KSn2Se2S2 (P1)

KSn2Se2S2 was derived from KSn2Se4 (Cm) by replacing 50% of the Se by S in an ordered pattern.

How was it computed?
VASP relaxed the cell in HSE06, with PBE PAW potentials (S, K_sv, Se, Sn_d), a 450 eV cutoff, Gaussian smearing of 0.02 eV, 25% exact exchange screened at 0.2 1/Å, and energies, forces and stresses corrected to twice the k-points along each axis by r2SCAN's change. A copy was also relaxed with r2SCAN (VASP).

Computing times, on virtual CPUs of a shared Intel Xeon server
Method | k-points | One run
HSE06 (VASP) | 2×2×2 | not given
r2SCAN (VASP) | 4×4×4 | not given
r2SCAN+D3(BJ) (VASP) | 4×4×4 | not given
TASK (GPAW) | 4×4×4 | 24 min on 8 CPUs
LC-ωPBE (VASP) | 2×2×2 | not given
One run is the wall time to compute the 14-atom cell from scratch, at fixed geometry with those k-points, plus any analysis of its bands, orbitals and charges, which differs between methods. Semilocal runs correct the energies, forces and stresses of HSE06 (VASP) for a coarse k-mesh, and a single run's time leaves them out.

The formation energy's elemental references include the S8 molecule. The HSE06 k-mesh is coarse, which can put its gap about 0.1 eV off.

Where are the atoms?
The crystal is triclinic (P1). Its primitive cell in POSCAR format:
KSn2Se2S2
1.0
3.331 -9.4219 -0.0223
3.154 9.3613 0.018
-0.779 0.0219 7.4079
K Se S Sn
2 4 4 4
Direct
0.8594 0.1636 0.9759
0.1643 0.8443 0.0218
0.8164 0.82 0.1609
0.6585 0.3284 0.9144
0.0748 0.6966 0.501
0.2273 0.4204 0.3906
0.7895 0.7925 0.7019
0.3474 0.672 0.8998
0.6756 0.0674 0.4971
0.4544 0.2519 0.385
0.5959 0.5948 0.415
0.4906 0.5014 0.9009
0.3348 0.7121 0.593
0.7034 0.3268 0.5923

What does the calculation predict?
Method | Band gap (eV) | Formation energy (eV/atom) | Volume per atom (Å³)
HSE06 | 2.30 | −0.682 | 32.22
r2SCAN | 1.80 | −0.735 | 31.72

In HSE06 the gap is indirect; the valence edge is mainly Se p, S p and Sn s. LC-ωPBE typically makes a semiconductor's gap 4.5 eV too wide. The hybrid LC-ωPBE in the program VASP disagrees on the band gap, giving 7.09 eV.

What is known of its stability?
At 0 K, the machine-learned potential PET-MAD-S 1.6 finds no imaginary vibration in a supercell of 28 atoms. Its HSE06 energy of mixing from KSn2Se4 and KSn2S4 in the Cm structure is +4 meV/atom.